NbW6 (Fmmm)

The starting structure is that of W (Im-3m), with 1/7 of the W replaced by Nb in one ordered arrangement.

Method
The geometry is from PBEsol (VASP, 450 eV cutoff) under symmetry constraints. Values from the machine-learned potential PET-MAD-S 1.6 follow a separate relaxation.

Computing times, on virtual CPUs of a shared server
Method | k-points | One run
PBEsol (VASP) | 14×14×14 | 3.8 min on 12 CPUs
LAK (VASP) | 14×14×14 | 5.8 min on 16 CPUs
PET-MAD-S 1.6 | n/a | under 1 s on 1 CPU
One run is the wall time to compute the 7-atom cell from scratch, at fixed geometry with those k-points, plus any analysis of its bands, orbitals and charges, which differs between methods.

The density of states is a broadened average over interpolated bands, and can be 20% or more from the value at the Fermi level itself. The k-mesh alone can make changes of about 3% in the density of states, so its trend here is hardly resolved. A review of the runs doubts the density of states, as the k-mesh, or the interpolation on it, may be too coarse.

Structure
The crystal is orthorhombic (Fmmm). Its primitive cell in POSCAR format:
NbW6
1.0
1.5825 0 -2.2392
-1.5825 0 -2.2392
1.5825 15.7236 0
Nb W
1 6
Direct
0.5 0.5 0
0.0734 0.9266 0.8533
0.6438 0.3562 0.7124
0.2145 0.7855 0.571
0.7855 0.2145 0.429
0.3562 0.6438 0.2876
0.9266 0.0734 0.1467

Stability
At 0 K, PET-MAD-S 1.6 finds no imaginary vibration in a supercell of 28 atoms.

Properties
Property | PBEsol | PET-MAD-S 1.6
Formation energy (eV/atom) | −0.031 | −0.016
Volume per atom (Å³) | 15.92 | 16.22
Bulk modulus (GPa) | n/a | 213
Density of states at E_F (states/eV per atom) | 0.40 | n/a

It has no band gap in PBEsol, and the states at the Fermi level are mainly W d.